Crystal record: YScCo2Ga10 (Pmmm)

YScCo2Ga10 was derived from YScNi2Ga10 (Pmmm; itself made from ScCoGa5 by substitution) by replacing Ni by Co.

Structure relaxed by LDA in the program VASP. Relaxed separately: the machine-learned potential PET-OMat-S.

Computing times, on virtual CPUs of a shared server
Method | k-points | One run
LDA (VASP) | 8×5×4 | 3 min on 6 CPUs
r2SCAN (VASP) | 8×5×4 | 4.8 min on 12 CPUs
PET-OMat-S | n/a | under 1 s on 1 CPU
One run is the wall time to compute the 14-atom cell from scratch, at fixed geometry with those k-points, plus any analysis of its bands, orbitals and charges, which differs between methods.

The density of states is a broadened average over interpolated bands, and can be 20% or more from the value at the Fermi level itself. The properties listed below are for a state with no moment on Co.

Formation energy (eV/atom): LDA gives −0.535, PET-OMat-S gives −0.440
Volume per atom (Å³): LDA gives 15.56, PET-OMat-S gives 16.93
Bulk modulus (GPa): PET-OMat-S gives 84
Density of states within 0.4 eV of E_F (states/eV per atom): LDA gives 0.30

It has no band gap in LDA, and the states at the Fermi level are mainly Co d and Ga p.

At 0 K, PET-OMat-S finds it unstable, with imaginary vibration in a supercell of 56 atoms (down to 40i cm⁻¹).

data_YScCo2Ga10
_symmetry_space_group_name_H-M 'Pmmm'
_symmetry_Int_Tables_number 47
_cell_length_a 4.069
_cell_length_b 6.573
_cell_length_c 8.143
_cell_angle_alpha 90
_cell_angle_beta 90
_cell_angle_gamma 90
loop_
_atom_site_label
_atom_site_fract_x
_atom_site_fract_y
_atom_site_fract_z
Sc1 0 0 0
Co1 0 0.5 0
Co2 0 0.5 0.5
Ga1 0.5 0.3042 0
Ga2 0 0.3067 0.2467
Ga3 0.5 0 0.2417
Ga4 0.5 0.3094 0.5
Y1 0 0 0.5